Cubic CsRbKBi from first principles

This crystal was modelled from CsRbKSb (F-43m) by replacing Sb by Bi.

How was it computed?
Structure relaxed by r2SCAN in the program VASP. Relaxed separately: PBEsol (VASP).

Computing times, on virtual CPUs of a shared Intel Xeon server
Method | k-points | One run
r2SCAN (VASP) | 6×6×6 | not given
PBEsol (VASP) | 6×6×6 | not given
TASK (GPAW) | 6×6×6 | 90 s on 2 CPUs
r2SCAN+D3(BJ) (GPAW) | 6×6×6 | 2 min on 2 CPUs
r2SCANh (VASP) | 3×3×3 | not given
HSE06 (VASP) | 3×3×3 | not given
One run is the wall time to compute the 4-atom cell from scratch, at fixed geometry with those k-points, plus any analysis of its bands, orbitals and charges, which differs between methods.

Spin-orbit coupling is left out of the properties listed below, though the crystal holds Bi. For the thermal conductivity, force constants were fitted to randomly displaced supercells, with k-meshes of their own, for the phonons' Boltzmann equation with three-phonon, four-phonon and isotope scattering. The crystal is perfect, ordered and at its 0 K volume, and conduction and scattering by electrons are left out. With r2SCAN or PBEsol, half of about 90 measured crystals came within a fifth and nine in ten within a factor of 2, not counting the softest and most anharmonic, for which no value is given. Heat that tunnels between modes is added, by Wigner's formula. Where no program gave Born charges under r2SCAN, PBEsol's were used, which in eleven tests changed a value by up to 4%. Where vibrations are sensitive to thermal motion, as here, PBEsol has typically come out a sixth too low. A random alloy can conduct several times less than an ordered one, and tens of times less if its masses differ widely.

Where are the atoms?
data_CsRbKBi
_symmetry_space_group_name_H-M 'F-43m'
_symmetry_Int_Tables_number 216
_cell_length_a 8.938
_cell_length_b 8.938
_cell_length_c 8.938
_cell_angle_alpha 90
_cell_angle_beta 90
_cell_angle_gamma 90
loop_
_atom_site_label
_atom_site_fract_x
_atom_site_fract_y
_atom_site_fract_z
K1 0.25 0.25 0.75
Rb1 0.25 0.25 0.25
Bi1 0 0 0.5
Cs1 0 0 0

What is known of its stability?
At 0 K, r2SCAN finds no imaginary vibration at the zone centre.

What does the calculation predict?
Band gap (eV): r2SCAN gives 0.91, PBEsol gives 0.43
Formation energy (eV/atom): r2SCAN gives −0.513, PBEsol gives −0.380
Volume per atom (Å³): r2SCAN gives 44.62, PBEsol gives 43.09
Mean lattice thermal conductivity at 300 K (W/(m K)): r2SCAN gives 0.310

In r2SCAN the gap is nearly direct; the valence edge is mainly Bi p; the conduction edge is mainly Bi s and Cs s. TASK in the program GPAW disagrees on the band gap, giving 2.37 eV. The hybrid r2SCANh in the program VASP disagrees on the band gap, giving 1.26 eV.